Relaxed structures: ScBi2AlO6

Films of ScBi2AlO6 with (010) faces were cut to different thicknesses. Each has the bulk's composition, and bare surfaces. Indices refer to the conventional cell of the ordered crystal (P21/c). The in-plane lattice was held at the bulk's, and all atoms relaxed.

The (010) surface of ScBi2AlO6 (P21/c), 5.6 Å film, relaxed in PBEsol:
20
Lattice="5.4314 0 0 -0.0065 7.7768 0 0 0 18.1863" pbc="T T F"
O 1.067 3.775 6.69
O 1.175 0.148 6.853
Bi 0.185 5.829 7.097
O 3.199 1.826 7.529
Bi 5.426 1.883 7.704
Sc 2.587 3.754 7.94
Al 2.578 0.102 8.02
O 2.111 5.916 8.096
O 4.312 7.371 8.516
O 4.49 4.393 8.565
O 1.777 0.505 9.621
O 1.599 3.482 9.67
O 4.83 2.028 10.09
Al 5.29 3.99 10.166
Sc 5.299 7.642 10.246
Bi 2.707 5.771 10.482
O 0.48 5.714 10.657
Bi 2.904 1.94 11.089
O 3.887 4.037 11.333
O 3.779 7.663 11.496

The (010) surface of ScBi2AlO6 (P21/c), 8.4 Å film, relaxed in PBEsol:
30
Lattice="5.4314 0 0 -0.0065 7.7768 0 0 0 20.9882" pbc="T T F"
O 0.883 3.724 6.71
O 1.053 0.174 6.793
Bi 0.075 5.872 7.206
O 3.178 1.806 7.449
Sc 2.561 3.753 7.732
Bi 5.398 1.88 7.819
O 2.185 5.911 7.785
Al 2.55 0.09 7.862
O 4.264 7.382 8.627
O 4.394 4.381 8.803
O 1.709 0.343 9.438
O 1.615 3.59 9.477
Bi 2.8 5.779 10.12
O 4.944 2.04 10.274
Sc 0 0 10.494
Al -0.003 3.888 10.494
O 0.481 5.737 10.715
Bi 2.624 1.998 10.868
O 3.81 4.187 11.511
O 3.716 7.434 11.55
O 1.031 3.396 12.185
O 1.161 0.395 12.361
Al 2.875 7.686 13.127
O 3.24 1.866 13.203
Bi 0.027 5.897 13.169
Sc 2.864 4.024 13.256
O 2.247 5.971 13.539
Bi 5.35 1.905 13.782
O 4.372 7.603 14.195
O 4.542 4.052 14.278

The (010) surface of ScBi2AlO6 (P21/c), 8.4 Å film, relaxed in r2SCAN:
30
Lattice="5.4428 -0.0028 0 -0.0105 7.8018 0 0 0 20.9882" pbc="T T F"
O 0.882 3.737 6.702
O 1.061 0.17 6.793
Bi 0.066 5.882 7.184
O 3.176 1.804 7.455
Sc 2.558 3.765 7.727
Bi 5.395 1.86 7.794
O 2.151 5.93 7.802
Al 2.547 0.087 7.866
O 4.262 7.409 8.601
O 4.403 4.41 8.796
O 1.709 0.347 9.433
O 1.618 3.612 9.49
Bi 2.795 5.785 10.128
O 4.952 2.051 10.259
Sc 0 0 10.494
Al -0.005 3.901 10.494
O 0.48 5.748 10.73
Bi 2.637 2.014 10.86
O 3.814 4.187 11.498
O 3.723 7.452 11.555
O 1.029 3.389 12.192
O 1.17 0.39 12.387
Al 2.885 7.712 13.123
O 3.281 1.869 13.187
Bi 0.037 5.939 13.194
Sc 2.874 4.034 13.261
O 2.256 5.995 13.534
Bi 5.366 1.917 13.805
O 4.371 7.629 14.195
O 4.55 4.062 14.286

The (010) surface of ScBi2AlO6 (P21/c), 11.2 Å film, relaxed in PBEsol:
40
Lattice="5.4314 0 0 -0.0065 7.7768 0 0 0 23.7901" pbc="T T F"
O 0.914 3.723 6.693
O 1.09 0.171 6.779
Bi 0.115 5.863 7.219
O 3.217 1.805 7.432
Sc 2.599 3.757 7.749
Bi 0.017 1.887 7.767
O 2.21 5.91 7.807
Al 2.583 0.087 7.865
O 4.278 7.386 8.632
O 4.409 4.365 8.799
O 1.735 0.368 9.429
O 1.639 3.574 9.461
Bi 2.827 5.771 10.193
O 4.95 2.047 10.282
Sc 5.424 0.018 10.441
Al 0.009 3.889 10.429
O 0.476 5.754 10.594
Bi 2.722 1.943 10.875
O 3.86 4.212 11.55
O 3.751 7.463 11.679
O 1.038 3.575 12.111
O 1.148 0.323 12.24
Bi 0.003 5.831 12.916
O 3.195 1.866 13.196
Sc 2.705 3.906 13.349
Al 2.728 0 13.361
O 2.231 5.936 13.508
Bi 0.114 1.883 13.597
O 4.351 7.462 14.329
O 4.447 4.257 14.361
O 1.697 0.477 14.991
O 1.566 3.497 15.158
Al 5.295 3.975 15.925
O 4.929 2.022 15.984
Bi 2.73 5.775 16.023
Sc 5.311 7.645 16.041
O 0.498 5.693 16.358
Bi 2.834 1.975 16.571
O 3.802 4.06 17.011
O 3.627 7.611 17.098

The (010) surface of ScBi2AlO6 (P21/c), 11.2 Å film, relaxed in r2SCAN:
40
Lattice="5.4428 -0.0028 0 -0.0105 7.8018 0 0 0 23.7901" pbc="T T F"
O 0.913 3.724 6.679
O 1.101 0.173 6.771
Bi 0.11 5.888 7.191
O 3.224 1.803 7.43
Bi 0.015 1.883 7.733
Sc 2.599 3.77 7.74
O 2.181 5.931 7.805
Al 2.587 0.083 7.863
O 4.284 7.404 8.601
O 4.417 4.387 8.796
O 1.741 0.372 9.415
O 1.64 3.606 9.463
Bi 2.827 5.763 10.199
O 4.963 2.058 10.287
Sc 5.441 0.013 10.434
Al 0.013 3.902 10.427
O 0.47 5.77 10.608
Bi 2.75 1.938 10.869
O 3.866 4.219 11.541
O 3.749 7.504 11.67
O 1.033 3.605 12.12
O 1.149 0.319 12.249
Bi 0.024 5.84 12.921
O 3.197 1.868 13.182
Al 2.74 -0.001 13.363
Sc 2.715 3.916 13.356
O 2.236 5.961 13.503
Bi 0.111 1.864 13.591
O 4.356 7.506 14.327
O 4.457 4.272 14.375
O 1.701 0.488 14.994
O 1.567 3.504 15.19
Al 5.303 3.983 15.928
O 4.908 2.029 15.985
Sc 5.315 7.669 16.05
Bi 2.731 5.783 16.057
O 0.498 5.705 16.36
Bi 2.837 1.985 16.599
O 3.817 4.073 17.019
O 3.629 7.623 17.111
